Monoclinic K2CdCoF6 from first principles

The starting structure is that of K2MgCuF6 (P4/mmm), with Cu replaced by Co, and Mg replaced by Cd.

Method
VASP relaxed the atoms and the lattice in PBE+U, with PBE PAW potentials (F, K_sv, Co, Cd), a 520 eV cutoff, Gaussian smearing of 0.05 eV, U = 3.32 eV on Co d and 5×5×3 k-points along the computed cell's own vectors. r2SCAN was run once at that geometry, with no U, from the same starting spins. The spins are collinear and spin–orbit coupling is left out, so no moment has an orbital part. An atom's moment is the part within a sphere round it, so the atoms' moments needn't add up to the cell's. In a test, such moments on V to Ni lay typically 0.2 to 0.4 μB from measured ordered moments. In a test, a search of spin orders like the one below ended with antiparallel spins for three in four known antiferromagnets, and with parallel ones for seven in eight ferromagnets.

Computing times, on virtual CPUs of a shared Intel Xeon server
Method | k-points | Work | Runs | Total CPU time
PBE+U (VASP) | 5×5×3 | 1 cell of 10 atoms, relaxed | 22 | 5.6 h
r2SCAN (VASP) | 5×5×3 | 1 cell of 10 atoms, fixed geometry | 1 | 50 min
A total includes any relaxation, mostly from another method's geometry, and further runs for band edges, spin states, other properties or references, whose cells and meshes can differ.

The PBE+U formation energy is against the pure elements, each relaxed by the same method but with no U on Co. It includes the fitted corrections of Wang et al. (2021) that the Materials Project uses: −0.462 eV for each F and −1.638 eV for each Co. In a test on known compounds, such values lay typically 0.05 eV per atom from measured enthalpies, and over 0.18 in one case of ten. It doesn't show whether the crystal is stable against other compounds.

Structure
The crystal is monoclinic (C2). Its 10-atom cell in extended XYZ format, in Å:
10
Lattice="4.2998 0.0008 -0.0062 0.0008 4.2998 -0.0062 -0.0122 -0.0122 8.6296" pbc="T T T"
F 0.054 4.289 1.979
F -0.008 4.227 6.618
F 0.013 2.106 8.601
F 4.229 2.146 3.982
F 2.175 4.269 -0.004
F 2.136 0.053 4.615
K 2.136 2.106 1.948
K 2.176 2.145 6.649
Co 0.012 4.258 8.613
Cd 4.29 4.292 4.292

Spin moments in μB, in the same order of atoms:
PBE+U: 0.03 0.03 0.04 0.00 0.04 0.00 0.00 0.00 2.80 0.00
r2SCAN: 0.04 0.04 0.06 0.00 0.06 0.00 0.00 0.00 2.76 0.01

Results
Net spin moment of the 10-atom cell: PBE+U gives 3.00 μB, r2SCAN gives 3.00 μB
Formation energy: PBE+U gives −2.673 eV/atom
Volume: PBE+U gives 15.95 Å³ per atom

In PBE+U the state given has parallel spins, and a gap at the computed k-points. Its spins started with sizes of 4 μB on Co. The crystal was first relaxed from a start with parallel spins, and two other patterns of signs were then tried at that geometry. The first state was taken further. The nearest other had antiparallel spins that cancel, and lay within 1 meV per atom of Co of it, above or below. So small a difference leaves the true order open. While the symmetry was kept, the lowest of these states had partly filled d levels and no gap. So it was relaxed again with no symmetry, which lets the d orbitals fill otherwise. That lowered it by 85 meV per atom, and gave the structure and values here. The orders weren't compared again. Any distortions of under 0.02 Å were then averaged out. The crystal started in the space group P4/mmm and ended in C2. That change may belong to this one state at 0 K, and need not be seen in a sample.